Relaxed structures: BaAu2AlSn

Hydrostatic pressure was applied to BaAu2AlSn. The atoms and the lattice relaxed at each pressure.

BaAu2AlSn (P4/nmm), relaxed in PBEsol (GPAW):
{"group": "P4/nmm", "origin": 2, "cell": {"a": 4.696, "c": 10.818}, "sites": [["Al", "2c", 0.25, 0.25, 0.1091], ["Au", "2a", 0.25, 0.75, 0], ["Au", "2c", 0.25, 0.25, 0.3463], ["Ba", "2c", 0.25, 0.25, 0.7573], ["Sn", "2b", 0.25, 0.75, 0.5]]}

BaAu2AlSn (P4/nmm), relaxed in TM (VASP):
{"group": "P4/nmm", "origin": 2, "cell": {"a": 4.672, "c": 10.869}, "sites": [["Al", "2c", 0.25, 0.25, 0.1092], ["Au", "2a", 0.25, 0.75, 0], ["Au", "2c", 0.25, 0.25, 0.3447], ["Ba", "2c", 0.25, 0.25, 0.758], ["Sn", "2b", 0.25, 0.75, 0.5]]}

BaAu2AlSn (P4/nmm), at 0.5 GPa, relaxed in r2SCAN (VASP):
{"group": "P4/nmm", "origin": 2, "cell": {"a": 4.781, "c": 10.649}, "sites": [["Al", "2c", 0.25, 0.25, 0.1015], ["Au", "2a", 0.25, 0.75, 0], ["Au", "2c", 0.25, 0.25, 0.341], ["Ba", "2c", 0.25, 0.25, 0.7568], ["Sn", "2b", 0.25, 0.75, 0.5]]}

BaAu2AlSn (P4/nmm), at 0.5 GPa, relaxed in PBEsol (GPAW):
{"group": "P4/nmm", "origin": 2, "cell": {"a": 4.682, "c": 10.809}, "sites": [["Al", "2c", 0.25, 0.25, 0.1095], ["Au", "2a", 0.25, 0.75, 0], ["Au", "2c", 0.25, 0.25, 0.3463], ["Ba", "2c", 0.25, 0.25, 0.7573], ["Sn", "2b", 0.25, 0.75, 0.5]]}

BaAu2AlSn (P4/nmm), at 1 GPa, relaxed in r2SCAN (VASP):
{"group": "P4/nmm", "origin": 2, "cell": {"a": 4.769, "c": 10.629}, "sites": [["Al", "2c", 0.25, 0.25, 0.1019], ["Au", "2a", 0.25, 0.75, 0], ["Au", "2c", 0.25, 0.25, 0.3414], ["Ba", "2c", 0.25, 0.25, 0.7568], ["Sn", "2b", 0.25, 0.75, 0.5]]}

BaAu2AlSn (P4/nmm), at 1 GPa, relaxed in PBEsol (GPAW):
{"group": "P4/nmm", "origin": 2, "cell": {"a": 4.67, "c": 10.794}, "sites": [["Al", "2c", 0.25, 0.25, 0.1098], ["Au", "2a", 0.25, 0.75, 0], ["Au", "2c", 0.25, 0.25, 0.3464], ["Ba", "2c", 0.25, 0.25, 0.7573], ["Sn", "2b", 0.25, 0.75, 0.5]]}

BaAu2AlSn (P4/nmm), at 1.5 GPa, relaxed in r2SCAN (VASP):
{"group": "P4/nmm", "origin": 2, "cell": {"a": 4.758, "c": 10.605}, "sites": [["Al", "2c", 0.25, 0.25, 0.102], ["Au", "2a", 0.25, 0.75, 0], ["Au", "2c", 0.25, 0.25, 0.3415], ["Ba", "2c", 0.25, 0.25, 0.7568], ["Sn", "2b", 0.25, 0.75, 0.5]]}

BaAu2AlSn (P4/nmm), at 1.5 GPa, relaxed in PBEsol (GPAW):
{"group": "P4/nmm", "origin": 2, "cell": {"a": 4.658, "c": 10.78}, "sites": [["Al", "2c", 0.25, 0.25, 0.11], ["Au", "2a", 0.25, 0.75, 0], ["Au", "2c", 0.25, 0.25, 0.3464], ["Ba", "2c", 0.25, 0.25, 0.7573], ["Sn", "2b", 0.25, 0.75, 0.5]]}

BaAu2AlSn (P4/nmm), at 2 GPa, relaxed in r2SCAN (VASP):
{"group": "P4/nmm", "origin": 2, "cell": {"a": 4.746, "c": 10.587}, "sites": [["Al", "2c", 0.25, 0.25, 0.1025], ["Au", "2a", 0.25, 0.75, 0], ["Au", "2c", 0.25, 0.25, 0.342], ["Ba", "2c", 0.25, 0.25, 0.7568], ["Sn", "2b", 0.25, 0.75, 0.5]]}

BaAu2AlSn (P4/nmm), at 2 GPa, relaxed in PBEsol (GPAW):
{"group": "P4/nmm", "origin": 2, "cell": {"a": 4.646, "c": 10.766}, "sites": [["Al", "2c", 0.25, 0.25, 0.1103], ["Au", "2a", 0.25, 0.75, 0], ["Au", "2c", 0.25, 0.25, 0.3464], ["Ba", "2c", 0.25, 0.25, 0.7573], ["Sn", "2b", 0.25, 0.75, 0.5]]}
